Crystal record: Mo3PtNi2 (Cmmm)

Mo3PtNi2 was built from Fe3PtNi2 (Cmmm; itself made from NiFe by substitution) by replacing Fe by Mo.

We optimised the atoms and lattice with plane-wave PBEsol in VASP, keeping the symmetry. We then ran SCAN (VASP) on the result. For comparison we relaxed it with the machine-learned potential SevenNet-0.

Computing times, on virtual CPUs of a shared Intel Xeon server
Method | k-points | One run
PBEsol (VASP) | 10×10×10 | 1.7 min on 4 CPUs
SCAN (VASP) | 10×10×10 | 14 min on 4 CPUs
SevenNet-0 | n/a | under 1 s on 1 CPU
One run is the wall time to compute the 6-atom cell from scratch, at fixed geometry with those k-points, plus any analysis of its bands, orbitals and charges, which differs between methods.

The properties listed below are for a state with no moment on Ni. The density of states is a broadened average over interpolated bands, and can be 20% or more from the value at the Fermi level itself.

data_Mo3PtNi2
_symmetry_space_group_name_H-M 'Cmmm'
_symmetry_Int_Tables_number 65
_cell_length_a 3.725
_cell_length_b 11.057
_cell_length_c 3.94
_cell_angle_alpha 90
_cell_angle_beta 90
_cell_angle_gamma 90
loop_
_atom_site_label
_atom_site_fract_x
_atom_site_fract_y
_atom_site_fract_z
Mo1 0 0.3294 0
Mo2 0 0 0
Ni1 0 0.1673 0.5
Pt1 0 0.5 0.5

Method | Formation energy (eV/atom) | Volume per atom (Å³) | Bulk modulus (GPa) | Density of states at E_F (states/eV per atom)
PBEsol | −0.107 | 13.53 | n/a | 0.95
SevenNet-0 | −0.191 | 13.85 | 235 | n/a
SCAN | n/a | n/a | n/a | 0.85

It has no band gap in PBEsol, and the states at the Fermi level are mainly Mo d and Ni d. The force field EAM has no result, as it relaxes the crystal to another structure.

At 0 K, SevenNet-0 finds no imaginary vibration in a supercell of 48 atoms.